Ni11Si5 (Pm-3m)

This crystal was built from Fe11Si5 (Pm-3m) by replacing Fe by Ni.

We optimised the atoms and lattice with plane-wave r2SCAN in our DFT code, keeping the symmetry. For comparison we relaxed it with the hybrid HSE06 (our DFT code), PBEsol (our DFT code) and the machine-learned potential MACE-MPA-0.

Computing times, on virtual CPUs of a shared AMD EPYC server
Method | k-points | One run
r2SCAN (our DFT code) | 6×6×6 | 52 s on 1 CPU
PBEsol (our DFT code) | 6×6×6 | 33 s on 1 CPU
MS-PBEl (VASP) | 6×6×6 | not given
r2SCAN+rVV10 (our DFT code) | 6×6×6 | 22 s on 1 CPU
HSE06 (our DFT code) | 6×6×6 | 58 s on 8 CPUs
HISS (our DFT code) | 6×6×6 | 54 s on 8 CPUs
MACE-MPA-0 | n/a | under 1 s on 1 CPU
PBEsol+DMFT (w2dynamics) | 6×6×6 | not given
One run is the wall time to compute the 16-atom cell from scratch, at fixed geometry with those k-points, plus any analysis of its bands, orbitals and charges, which differs between methods. DMFT's k-points and times are for primitive cells, which can have fewer atoms, and one run covers its bands and all the iterations of its loop.

A machine-learned potential finds that this structure, once disturbed, distorts and gains at least 37 meV per atom. The properties listed below are for a state with no moment on Ni. HSE06 tends to make a metal's bands too wide and its moments too large, so a GGA is often nearer to measurement. The density of states is a broadened average over interpolated bands, and can be 20% or more from the value at the Fermi level itself.

The crystal is cubic (Pm-3m). Its primitive cell in POSCAR format:
Ni11Si5
1.0
5.5277 0 0
0 5.5277 0
0 0 5.5277
Si Ni
5 11
Direct
0 0 0
0.5 0.5 0.5
0.5 0 0
0 0.5 0
0 0 0.5
0 0.5 0.5
0.5 0 0.5
0.5 0.5 0
0.242 0.242 0.242
0.758 0.758 0.758
0.758 0.242 0.242
0.242 0.758 0.758
0.758 0.758 0.242
0.242 0.242 0.758
0.242 0.758 0.242
0.758 0.242 0.758

At 0 K, r2SCAN finds almost no stiffness against one strain.

Formation energy (eV/atom): r2SCAN gives −0.372, HSE06 gives −0.390, PBEsol gives −0.463, MACE-MPA-0 gives −0.391
Volume per atom (Å³): r2SCAN gives 10.56, HSE06 gives 10.55, PBEsol gives 10.54, MACE-MPA-0 gives 10.85
Density of states within 0.4 eV of E_F (states/eV per atom): r2SCAN gives 0.56, HSE06 gives 0.35, PBEsol gives 0.59
Highest phonon at Γ (cm⁻¹): PBEsol gives 394, MACE-MPA-0 gives 365

It has no band gap in r2SCAN, and the states at the Fermi level are mainly Ni d. It has none in HSE06 or HISS either. Dynamical mean-field theory (PBEsol+DMFT in w2dynamics; U = 8.5 eV and J = 0.93 eV on Ni d) describes the paramagnet at 600 K. Such results depend on U and J. The paramagnet is a Fermi liquid. It has a mass enhancement of 1.3 and no large unscreened d moment.